Relaxed structures: BiVBr6

A uniaxial stress strained a sheet of BiVBr6 along a shortest lattice vector. Positive strain is tensile. The atoms and the rest of the lattice relaxed, so that the only stress is the imposed one.

A sheet of BiVBr6, spin-polarized, relaxed in PBE (VASP):
8
Lattice="7.0379 0 0 -3.519 6.095 0 0 0 16.2509" pbc="T T F"
Br 2.532 0.216 6.612
Br 5.585 2.085 6.612
Br 2.44 3.794 6.612
V 3.519 2.032 8.125
Bi 0 4.063 8.125
Br 4.506 0.216 9.639
Br 1.453 2.085 9.639
Br 4.598 3.794 9.639

A sheet of BiVBr6, +1% uniaxial strain along a shortest lattice vector, spin-polarized, relaxed in PBE (VASP):
8
Lattice="7.1072 0 0 -3.5536 6.0653 0 0 0 16.2509" pbc="T T F"
Br 2.568 0.209 6.611
Br 5.617 2.074 6.61
Br 2.454 3.785 6.62
V 3.554 2.029 8.125
Bi 0 4.032 8.125
Br 4.539 0.209 9.64
Br 1.49 2.074 9.641
Br 4.653 3.785 9.631

A sheet of BiVBr6, +2% uniaxial strain along a shortest lattice vector, spin-polarized, relaxed in PBE (VASP):
8
Lattice="7.1776 0 0 -3.5888 6.0353 0 0 0 16.2509" pbc="T T F"
Br 2.604 0.201 6.611
Br 5.649 2.063 6.607
Br 2.468 3.776 6.629
V 3.589 2.026 8.125
Bi 0 4 8.125
Br 4.573 0.201 9.64
Br 1.529 2.063 9.644
Br 4.71 3.776 9.622

A sheet of BiVBr6, +3% uniaxial strain along a shortest lattice vector, spin-polarized, relaxed in PBE (VASP):
8
Lattice="7.248 0 0 -3.624 6.0065 0 0 0 16.2509" pbc="T T F"
Br 2.641 0.194 6.611
Br 5.683 2.054 6.603
Br 2.482 3.766 6.637
V 3.624 2.023 8.125
Bi 0 3.967 8.125
Br 4.607 0.194 9.64
Br 1.565 2.054 9.648
Br 4.766 3.766 9.614

A sheet of BiVBr6, +3% uniaxial strain along a shortest lattice vector, other dimensions held, spin-polarized, relaxed in PBE (VASP):
8
Lattice="7.248 0 0 -3.624 6.0941 0 0 0 16.2509" pbc="T T F"
Br 2.654 0.204 6.618
Br 5.693 2.103 6.613
Br 2.482 3.792 6.636
V 3.624 2.045 8.125
Bi 0 4.039 8.125
Br 4.594 0.204 9.633
Br 1.555 2.103 9.638
Br 4.766 3.792 9.615
